Relaxed structures: Ga2BAs3

Biaxial strain was applied to Ga2BAs3 in the (10-10) plane. Positive strain is tensile. Indices refer to the conventional cell of the ordered crystal (P3m1). On the cubic axes of the simpler crystal in which B and Ga aren't told apart, (10-10) is of the type {211}. The atoms and the rest of the lattice relaxed, so that the only stress is the imposed one.

Ga2BAs3 (P3m1), +1.2% biaxial strain in the (10-10) plane, relaxed in PBE (GPAW):
{"group": "Cm", "cell": {"a": 6.641, "b": 3.909, "c": 9.678, "beta": 90.19}, "sites": [["As", "2a", 0.168, 0.5, 0.5564], ["As", "2a", 0.334, 0, 0.9132], ["As", "2a", 0.4993, 0.5, 0.2724], ["B", "2a", 0.1675, 0.5, 0.3401], ["Ga", "2a", 0.3326, 0, 0.6556], ["Ga", "2a", 0.4985, 0.5, 0.0124]]}

Ga2BAs3 (P3m1), +2.4% biaxial strain in the (10-10) plane, relaxed in PBE (GPAW):
{"group": "Cm", "cell": {"a": 6.599, "b": 3.955, "c": 9.793, "beta": 90.37}, "sites": [["As", "2a", 0.0012, 0, 0.7276], ["As", "2a", 0.1656, 0.5, 0.0871], ["As", "2a", 0.3308, 0, 0.4441], ["B", "2a", 0.3316, 0, 0.6593], ["Ga", "2a", 0.0028, 0, 0.9874], ["Ga", "2a", 0.1681, 0.5, 0.3445]]}

Ga2BAs3 (P3m1), +3.6% biaxial strain in the (10-10) plane, relaxed in PBE (GPAW):
{"group": "Cm", "cell": {"a": 6.561, "b": 4.002, "c": 9.907, "beta": 90.5}, "sites": [["As", "2a", 0.0016, 0, 0.7275], ["As", "2a", 0.1651, 0.5, 0.0874], ["As", "2a", 0.3297, 0, 0.4446], ["B", "2a", 0.3308, 0, 0.6587], ["Ga", "2a", 0.0041, 0, 0.9873], ["Ga", "2a", 0.1688, 0.5, 0.3446]]}

Ga2BAs3 (P3m1), +3.6% biaxial strain in the (10-10) plane, other dimensions held, relaxed in PBE (GPAW):
{"group": "Cm", "cell": {"a": 6.69, "b": 4.002, "c": 9.907, "beta": 90.0}, "sites": [["As", "2a", 0.0012, 0, 0.2725], ["As", "2a", 0.1656, 0.5, 0.9131], ["As", "2a", 0.331, 0, 0.5561], ["B", "2a", 0.3309, 0, 0.3418], ["Ga", "2a", 0.003, 0, 0.0118], ["Ga", "2a", 0.1683, 0.5, 0.6548]]}
